Computed properties of Hg4Se3Te (P3m1)

Hg4Se3Te was built from Cd4Se3Te (P3m1; itself made from CdSe by substitution) by replacing Cd by Hg.

Method
GPAW relaxed the cell in PBEsol, with GPAW's PBE PAW data sets, plane waves to 550 eV, Gaussian smearing of 0.02 eV. A copy was also relaxed with the machine-learned potential SevenNet-0+D3(BJ).

Computing times, on virtual CPUs of a shared server
Method | k-points | One run
PBEsol (GPAW) | 6×6×2 | 2.8 min on 2 CPUs
r2SCAN (VASP) | 6×6×2 | not given
HSE06 (VASP) | 4×4×1 | not given
SevenNet-0+D3(BJ) | n/a | under 1 s on 1 CPU
One run is the wall time to compute the 8-atom cell from scratch, at fixed geometry with those k-points, plus any analysis of its bands, orbitals and charges, which differs between methods.

Properties
Method | Formation energy (eV/atom) | Volume per atom (Å³) | Bulk modulus (GPa) | Highest TO phonon at Γ (cm⁻¹)
PBEsol | −0.200 | 30.43 | n/a | 173
SevenNet-0+D3(BJ) | −0.158 | 30.98 | 45 | 167

It has no band gap in PBEsol. In Quantum ESPRESSO, PBEsol gives a formation energy of −0.157 eV/atom.

Stability
At 0 K, PBEsol finds no imaginary vibration at the zone centre, though SevenNet-0+D3(BJ) finds a vibration that is very soft or unstable.

Structure
{"space_group": "P3m1 (No. 156)", "abc_angstrom": [4.413, 4.413, 14.436], "angles": [90, 90, 120], "sites": [["Se", "1c", 0.6667, 0.3333, 0.4452], ["Se", "1c", 0.6667, 0.3333, 0.9314], ["Se", "1b", 0.3333, 0.6667, 0.6883], ["Hg", "1c", 0.6667, 0.3333, 0.2615], ["Hg", "1b", 0.3333, 0.6667, 0.5032], ["Hg", "1c", 0.6667, 0.3333, 0.7461], ["Hg", "1b", 0.3333, 0.6667, 0.9903], ["Te", "1b", 0.3333, 0.6667, 0.1857]]}